Relaxed structures: LaV2Si2C

In LaV2Si2C, every V atom was replaced by Ti or Mo. Each began in the structure of LaV2Si2C, and the atoms and the lattice relaxed within its symmetry.

LaV2Si2C (P4/mmm), relaxed in BEEF-vdW (VASP):
{"group": "P4/mmm", "cell": {"a": 4.082, "c": 5.584}, "sites": [["C", "1b", 0, 0, 0.5], ["La", "1a", 0, 0, 0], ["Si", "2h", 0.5, 0.5, 0.2245], ["V", "2e", 0, 0.5, 0.5]]}

LaTi2Si2C (P4/mmm), relaxed in PBEsol (VASP):
{"group": "P4/mmm", "cell": {"a": 4.164, "c": 5.71}, "sites": [["C", "1b", 0, 0, 0.5], ["La", "1a", 0, 0, 0], ["Si", "2h", 0.5, 0.5, 0.2116], ["Ti", "2e", 0, 0.5, 0.5]]}

LaTi2Si2C (P4/mmm), relaxed in BEEF-vdW (VASP):
{"group": "P4/mmm", "cell": {"a": 4.204, "c": 5.76}, "sites": [["C", "1b", 0, 0, 0.5], ["La", "1a", 0, 0, 0], ["Si", "2h", 0.5, 0.5, 0.211], ["Ti", "2e", 0, 0.5, 0.5]]}

LaTi2Si2C (P4/mmm), relaxed in LDA (Quantum ESPRESSO):
{"group": "P4/mmm", "cell": {"a": 4.136, "c": 5.666}, "sites": [["C", "1b", 0, 0, 0.5], ["La", "1a", 0, 0, 0], ["Si", "2h", 0.5, 0.5, 0.2121], ["Ti", "2e", 0, 0.5, 0.5]]}

LaMo2Si2C (P4/mmm), relaxed in BEEF-vdW (VASP):
{"group": "P4/mmm", "cell": {"a": 4.245, "c": 5.482}, "sites": [["C", "1b", 0, 0, 0.5], ["La", "1a", 0, 0, 0], ["Mo", "2e", 0, 0.5, 0.5], ["Si", "2h", 0.5, 0.5, 0.2229]]}

LaMo2Si2C (P4/mmm), relaxed in LDA (Quantum ESPRESSO):
{"group": "P4/mmm", "cell": {"a": 4.181, "c": 5.398}, "sites": [["C", "1b", 0, 0, 0.5], ["La", "1a", 0, 0, 0], ["Mo", "2e", 0, 0.5, 0.5], ["Si", "2h", 0.5, 0.5, 0.2242]]}

LaTi2Si2C (P4/mmm), held on the lattice of LaV2Si2C, relaxed in r2SCAN (VASP):
{"group": "P4/mmm", "cell": {"a": 4.075, "c": 5.582}, "sites": [["C", "1b", 0, 0, 0.5], ["La", "1a", 0, 0, 0], ["Si", "2h", 0.5, 0.5, 0.2099], ["Ti", "2e", 0, 0.5, 0.5]]}

LaTi2Si2C (P4/mmm), held on the lattice of LaV2Si2C, relaxed in PBEsol (VASP):
{"group": "P4/mmm", "cell": {"a": 4.039, "c": 5.537}, "sites": [["C", "1b", 0, 0, 0.5], ["La", "1a", 0, 0, 0], ["Si", "2h", 0.5, 0.5, 0.2108], ["Ti", "2e", 0, 0.5, 0.5]]}

LaTi2Si2C (P4/mmm), held on the lattice of LaV2Si2C, relaxed in BEEF-vdW (VASP):
{"group": "P4/mmm", "cell": {"a": 4.082, "c": 5.584}, "sites": [["C", "1b", 0, 0, 0.5], ["La", "1a", 0, 0, 0], ["Si", "2h", 0.5, 0.5, 0.2102], ["Ti", "2e", 0, 0.5, 0.5]]}

LaTi2Si2C (P4/mmm), held on the lattice of LaV2Si2C, relaxed in LDA (Quantum ESPRESSO):
{"group": "P4/mmm", "cell": {"a": 4.011, "c": 5.499}, "sites": [["C", "1b", 0, 0, 0.5], ["La", "1a", 0, 0, 0], ["Si", "2h", 0.5, 0.5, 0.2111], ["Ti", "2e", 0, 0.5, 0.5]]}
